Relaxed structures: Hf2WCr3

The amount of Zr in Hf2WCr3 was varied, by putting it in place of one Hf atom in cells of 48, 24 and 12 atoms. In each cell the atoms and the lattice relaxed.

Hf2WCr3 (R-3m), relaxed in HSE06 (our DFT code):
{"group": "R-3m", "cell": {"a": 5.044, "c": 12.619}, "sites": [["Cr", "9d", 0, 0.5, 0.5], ["Hf", "6c", 0, 0, 0.3765], ["W", "3a", 0, 0, 0]]}

Hf2WCr3 (R-3m), relaxed in LDA (SIESTA):
{"group": "R-3m", "cell": {"a": 4.983, "c": 12.403}, "sites": [["Cr", "9d", 0, 0.5, 0.5], ["Hf", "6c", 0, 0, 0.3764], ["W", "3a", 0, 0, 0]]}

Zr substituting for Hf in Hf2WCr3 (R-3m), 6.25% Zr, relaxed in r2SCAN (our DFT code):
{"group": "R3m", "cell": {"a": 10.134, "c": 25.193}, "sites": [["Cr", "9b", 0.0832, 0.1663, 0.9167], ["Cr", "9b", 0.0833, 0.1666, 0.4167], ["Cr", "9b", 0.1667, 0.0833, 0.5833], ["Cr", "9b", 0.1671, 0.0835, 0.0831], ["Cr", "18c", 0.0828, 0.4157, 0.9168], ["Cr", "18c", 0.0834, 0.4167, 0.4166], ["Hf", "3a", 0, 0, 0.3121], ["Hf", "3a", 0, 0, 0.6881], ["Hf", "3a", 0, 0, 0.8118], ["Hf", "9b", 0.0001, 0.5, 0.1881], ["Hf", "9b", 0.0001, 0.5001, 0.3119], ["Hf", "9b", 0.1667, 0.3333, 0.0215], ["Hf", "9b", 0.1668, 0.3337, 0.1452], ["W", "3a", 0, 0, 0.5], ["W", "3a", 0, 0, 0], ["W", "9b", 0.0008, 0.5004, 0.5], ["W", "9b", 0.1667, 0.3334, 0.3333], ["Zr", "3a", 0, 0, 0.1882]]}

Zr substituting for Hf in Hf2WCr3 (R-3m), 6.25% Zr, relaxed in PBEsol (our DFT code):
{"group": "R3m", "cell": {"a": 10.069, "c": 25.016}, "sites": [["Cr", "9b", 0.0833, 0.1667, 0.4167], ["Cr", "9b", 0.0835, 0.167, 0.9169], ["Cr", "9b", 0.1664, 0.0832, 0.0833], ["Cr", "9b", 0.1666, 0.0833, 0.5833], ["Cr", "18c", 0.0001, 0.25, 0.25], ["Cr", "18c", 0.0003, 0.2509, 0.7499], ["Hf", "3a", 0, 0, 0.1882], ["Hf", "3a", 0, 0, 0.3119], ["Hf", "3a", 0, 0, 0.688], ["Hf", "9b", 0, 0.5, 0.3119], ["Hf", "9b", 0.0003, 0.5001, 0.1882], ["Hf", "9b", 0.1667, 0.3334, 0.1452], ["Hf", "9b", 0.1667, 0.3335, 0.0214], ["W", "3a", 0, 0, 0], ["W", "3a", 0, 0, 0.5], ["W", "9b", 0, 0.5, 0], ["W", "9b", 0.167, 0.334, 0.8333], ["Zr", "3a", 0, 0, 0.8118]]}

Zr substituting for Hf in Hf2WCr3 (R-3m), 6.25% Zr, relaxed in r2SCAN+rVV10 (our DFT code):
{"group": "R3m", "cell": {"a": 10.105, "c": 25.126}, "sites": [["Cr", "9b", 0.0832, 0.1663, 0.9167], ["Cr", "9b", 0.0833, 0.1666, 0.4167], ["Cr", "9b", 0.1667, 0.0833, 0.5833], ["Cr", "9b", 0.1671, 0.0835, 0.0831], ["Cr", "18c", 0.0827, 0.4157, 0.9168], ["Cr", "18c", 0.0834, 0.4167, 0.4166], ["Hf", "3a", 0, 0, 0.3121], ["Hf", "3a", 0, 0, 0.6881], ["Hf", "3a", 0, 0, 0.8118], ["Hf", "9b", 0.0001, 0.5, 0.1881], ["Hf", "9b", 0.0001, 0.5001, 0.3119], ["Hf", "9b", 0.1667, 0.3333, 0.0215], ["Hf", "9b", 0.1668, 0.3337, 0.1452], ["W", "3a", 0, 0, 0.5], ["W", "3a", 0, 0, 0], ["W", "9b", 0.0008, 0.5004, 0.5], ["W", "9b", 0.1667, 0.3334, 0.3333], ["Zr", "3a", 0, 0, 0.1882]]}

Zr substituting for Hf in Hf2WCr3 (R-3m), 6.25% Zr, relaxed in HSE06 (our DFT code):
{"group": "R3m", "cell": {"a": 10.085, "c": 25.264}, "sites": [["Cr", "9b", 0.0832, 0.1663, 0.9167], ["Cr", "9b", 0.0833, 0.1666, 0.4167], ["Cr", "9b", 0.1668, 0.0834, 0.5833], ["Cr", "9b", 0.167, 0.0835, 0.0832], ["Cr", "18c", 0.083, 0.4159, 0.9168], ["Cr", "18c", 0.0834, 0.4167, 0.4166], ["Hf", "3a", 0, 0, 0.3118], ["Hf", "3a", 0, 0, 0.6883], ["Hf", "3a", 0, 0, 0.8116], ["Hf", "9b", 0.0001, 0.5, 0.1883], ["Hf", "9b", 0.0001, 0.5001, 0.3117], ["Hf", "9b", 0.1667, 0.3333, 0.0217], ["Hf", "9b", 0.1668, 0.3335, 0.145], ["W", "3a", 0, 0, 0.5], ["W", "3a", 0, 0, 0], ["W", "9b", 0.0006, 0.5003, 0.5], ["W", "9b", 0.1667, 0.3334, 0.3333], ["Zr", "3a", 0, 0, 0.1884]]}

Zr substituting for Hf in Hf2WCr3 (R-3m), 12.5% Zr, relaxed in r2SCAN (our DFT code):
{"group": "R3m", "cell": {"a": 10.143, "c": 12.591}, "sites": [["Cr", "9b", 0.0835, 0.1671, 0.1662], ["Cr", "9b", 0.1662, 0.0831, 0.8334], ["Cr", "18c", 0.0004, 0.2509, 0.5002], ["Hf", "3a", 0, 0, 0.6241], ["Hf", "9b", 0.0002, 0.5001, 0.6238], ["Hf", "9b", 0.1667, 0.3334, 0.7095], ["W", "3a", 0, 0, 0], ["W", "9b", 0.167, 0.3341, 0.3333], ["Zr", "3a", 0, 0, 0.3763]]}

Zr substituting for Hf in Hf2WCr3 (R-3m), 12.5% Zr, relaxed in PBEsol (our DFT code):
{"group": "R3m", "cell": {"a": 10.077, "c": 12.5}, "sites": [["Cr", "9b", 0.0835, 0.167, 0.1663], ["Cr", "9b", 0.1663, 0.0831, 0.8334], ["Cr", "18c", 0.0004, 0.2509, 0.5002], ["Hf", "3a", 0, 0, 0.6239], ["Hf", "9b", 0.0001, 0.5001, 0.6238], ["Hf", "9b", 0.1667, 0.3334, 0.7095], ["W", "3a", 0, 0, 0], ["W", "9b", 0.167, 0.334, 0.3333], ["Zr", "3a", 0, 0, 0.3763]]}

Zr substituting for Hf in Hf2WCr3 (R-3m), 12.5% Zr, relaxed in r2SCAN+rVV10 (our DFT code):
{"group": "R3m", "cell": {"a": 10.114, "c": 12.559}, "sites": [["Cr", "9b", 0.0835, 0.1671, 0.1662], ["Cr", "9b", 0.1662, 0.0831, 0.8334], ["Cr", "18c", 0.0004, 0.2509, 0.5002], ["Hf", "3a", 0, 0, 0.624], ["Hf", "9b", 0.0002, 0.5001, 0.6238], ["Hf", "9b", 0.1667, 0.3334, 0.7095], ["W", "3a", 0, 0, 0], ["W", "9b", 0.167, 0.3341, 0.3333], ["Zr", "3a", 0, 0, 0.3764]]}

Zr substituting for Hf in Hf2WCr3 (R-3m), 12.5% Zr, relaxed in HSE06 (our DFT code):
{"group": "R3m", "cell": {"a": 10.095, "c": 12.622}, "sites": [["Cr", "9b", 0.0835, 0.167, 0.1664], ["Cr", "9b", 0.1662, 0.0831, 0.8334], ["Cr", "18c", 0.0004, 0.2507, 0.5001], ["Hf", "3a", 0, 0, 0.6236], ["Hf", "9b", 0.0001, 0.5, 0.6235], ["Hf", "9b", 0.1667, 0.3334, 0.7098], ["W", "3a", 0, 0, 0], ["W", "9b", 0.1669, 0.3338, 0.3333], ["Zr", "3a", 0, 0, 0.3766]]}

Zr substituting for Hf in Hf2WCr3 (R-3m), 25% Zr, relaxed in r2SCAN (our DFT code):
12
Lattice="-5.0748 0 0 -2.5374 -4.3949 0 0 2.93 8.4084" pbc="T T T"
W 0 0 -0.001
Hf -2.537 -1.465 0.541
Cr -6.341 -3.661 2.094
Cr -3.809 -3.661 2.094
Cr -5.075 -1.468 2.094
Hf -2.537 -1.465 3.658
W -2.537 1.465 4.203
Zr -5.075 0 4.746
Cr -2.537 0.003 6.314
Cr -3.803 2.196 6.314
Cr -1.271 2.196 6.314
Hf -5.075 0 7.874

Zr substituting for Hf in Hf2WCr3 (R-3m), 25% Zr, relaxed in PBEsol (our DFT code):
12
Lattice="-5.0404 0 0 -2.5202 -4.3651 0 0 2.9101 8.3496" pbc="T T T"
W 0 0 0
Hf -2.52 -1.455 0.538
Cr -6.298 -3.636 2.081
Cr -3.783 -3.636 2.081
Cr -5.04 -1.458 2.081
Hf -2.52 -1.455 3.633
W -2.52 1.455 4.174
Zr -5.04 0 4.713
Cr -2.52 0.003 6.269
Cr -3.778 2.181 6.269
Cr -1.263 2.181 6.269
Hf -5.04 0 7.817

Zr substituting for Hf in Hf2WCr3 (R-3m), 25% Zr, relaxed in r2SCAN+rVV10 (our DFT code):
12
Lattice="-5.0606 0 0 -2.5303 -4.3826 0 0 2.9217 8.3868" pbc="T T T"
W 0 0 -0.001
Hf -2.53 -1.461 0.54
Cr -6.323 -3.651 2.089
Cr -3.798 -3.651 2.089
Cr -5.061 -1.464 2.089
Hf -2.53 -1.461 3.648
W -5.061 -2.922 4.192
Zr -5.061 0 4.734
Cr -2.53 0.003 6.298
Cr -3.793 2.19 6.298
Cr -1.268 2.19 6.298
Hf -5.061 0 7.854

Zr substituting for Hf in Hf2WCr3 (R-3m), 25% Zr, relaxed in HSE06 (our DFT code):
12
Lattice="-5.0471 0 0 -2.5236 -4.3709 0 0 2.914 8.431" pbc="T T T"
Hf -2.524 -1.457 0.547
Cr -6.306 -3.641 2.102
Cr -3.788 -3.641 2.102
Cr -5.047 -1.46 2.102
Hf -2.524 -1.457 3.665
W -2.524 1.457 4.215
Zr -5.047 0 4.763
Cr -2.524 0.003 6.329
Cr -3.783 2.184 6.329
Cr -1.264 2.184 6.329
Hf -5.047 0 7.888
W 0 2.914 8.43

Zr substituting for Hf in Hf2WCr3 (R-3m), 25% Zr, relaxed in LDA (SIESTA):
12
Lattice="-4.9921 0 0 -2.4961 -4.3233 0 0 2.8822 8.288" pbc="T T T"
W 0 0 0
Hf -2.496 -1.441 0.536
Cr -6.237 -3.601 2.064
Cr -3.747 -3.601 2.064
Cr -4.992 -1.444 2.064
Hf -2.496 -1.441 3.603
W -4.992 -2.882 4.142
Zr -4.992 0 4.681
Cr -2.496 0.003 6.224
Cr -3.741 2.16 6.224
Cr -1.251 2.16 6.224
Hf -4.992 0 7.76
